Relaxed structures: CsNaPb2Br6

Hydrostatic pressure was applied to CsNaPb2Br6. The atoms and the lattice relaxed at each pressure.

CsNaPb2Br6 (P4/mmm), at 1 GPa, relaxed in PBEsol (Quantum ESPRESSO):
{"group": "P4/mmm", "cell": {"a": 5.768, "c": 11.565}, "sites": [["Br", "1a", 0, 0, 0], ["Br", "1b", 0, 0, 0.5], ["Br", "4i", 0, 0.5, 0.2311], ["Cs", "1d", 0.5, 0.5, 0.5], ["Na", "1c", 0.5, 0.5, 0], ["Pb", "2g", 0, 0, 0.2473]]}

CsNaPb2Br6 (P4/mmm), at 2 GPa, relaxed in PBEsol (Quantum ESPRESSO):
{"group": "P4/mmm", "cell": {"a": 5.691, "c": 11.444}, "sites": [["Br", "1a", 0, 0, 0], ["Br", "1b", 0, 0, 0.5], ["Br", "4i", 0, 0.5, 0.2242], ["Cs", "1d", 0.5, 0.5, 0.5], ["Na", "1c", 0.5, 0.5, 0], ["Pb", "2g", 0, 0, 0.2473]]}

CsNaPb2Br6 (P4/mmm), at 3 GPa, relaxed in PBEsol (Quantum ESPRESSO):
{"group": "P4/mmm", "cell": {"a": 5.618, "c": 11.349}, "sites": [["Br", "1a", 0, 0, 0], ["Br", "1b", 0, 0, 0.5], ["Br", "4i", 0, 0.5, 0.2171], ["Cs", "1d", 0.5, 0.5, 0.5], ["Na", "1c", 0.5, 0.5, 0], ["Pb", "2g", 0, 0, 0.2473]]}
